Computed properties of La2AsTe (Pmmn)

The starting structure is a calculated one from the Alexandria database (agm003614007).

Our DFT code relaxed the cell in r2SCAN, with our DFT code's soft PAW datasets, plane waves to 500 eV, Gaussian smearing of 0.1 eV. A copy was also relaxed with the hybrid HSE06 (our DFT code), PBEsol (our DFT code) and the machine-learned potential PET-OMAD-S.

Computing times, on virtual CPUs of a shared AMD EPYC server
Method | k-points | One run
r2SCAN (our DFT code) | 8×6×4 | 2.1 min on 1 CPU
r2SCAN (VASP) | 8×6×4 | not given
PBEsol (our DFT code) | 8×6×4 | 56 s on 1 CPU
r2SCAN+D4 (VASP) | 8×6×4 | not given
HSE06 (our DFT code) | 7×5×3 | 76 s on 4 CPUs
HSE03 (our DFT code) | 7×5×3 | 61 s on 4 CPUs
PET-OMAD-S | n/a | under 1 s on 1 CPU
One run is the wall time to compute the 8-atom cell from scratch, at fixed geometry with those k-points, plus any analysis of its bands, orbitals and charges, which differs between methods.

HSE06 tends to make a metal's bands too wide and its moments too large, so a GGA is often nearer to measurement. The density of states is a broadened average over interpolated bands, and can be 20% or more from the value at the Fermi level itself.

The crystal is orthorhombic (Pmmn). Its primitive cell in POSCAR format:
La2AsTe
1.0
4.4394 0 0
0 6.3492 0
0 0 9.0836
As Te La
2 2 4
Direct
0 0.5 0.1234
0.5 0 0.8766
0 0.5 0.6214
0.5 0 0.3786
0 0 0.1071
0.5 0.5 0.8929
0 0 0.6515
0.5 0.5 0.3485

Formation energy (eV/atom): r2SCAN gives −1.893, HSE06 gives −1.876, PBEsol gives −1.617, PET-OMAD-S gives −1.454
Volume per atom (Å³): r2SCAN gives 32.00, HSE06 gives 31.61, PBEsol gives 30.57, PET-OMAD-S gives 30.83
Bulk modulus (GPa): r2SCAN gives 62, HSE06 gives 63, PBEsol gives 66, PET-OMAD-S gives 63
Density of states within 0.4 eV of E_F (states/eV per atom): r2SCAN gives 0.43, HSE06 gives 0.32, PBEsol gives 0.44
Shear modulus (GPa): r2SCAN gives 35, HSE06 gives 36, PBEsol gives 35, PET-OMAD-S gives 20
Debye temperature from elasticity (K): r2SCAN gives 248, HSE06 gives 248, PBEsol gives 246, PET-OMAD-S gives 189

It has no band gap in r2SCAN, and the states at the Fermi level are mainly La d. It has none in HSE06 or HSE03 either.

At 0 K, PBEsol finds no imaginary vibration at the zone centre.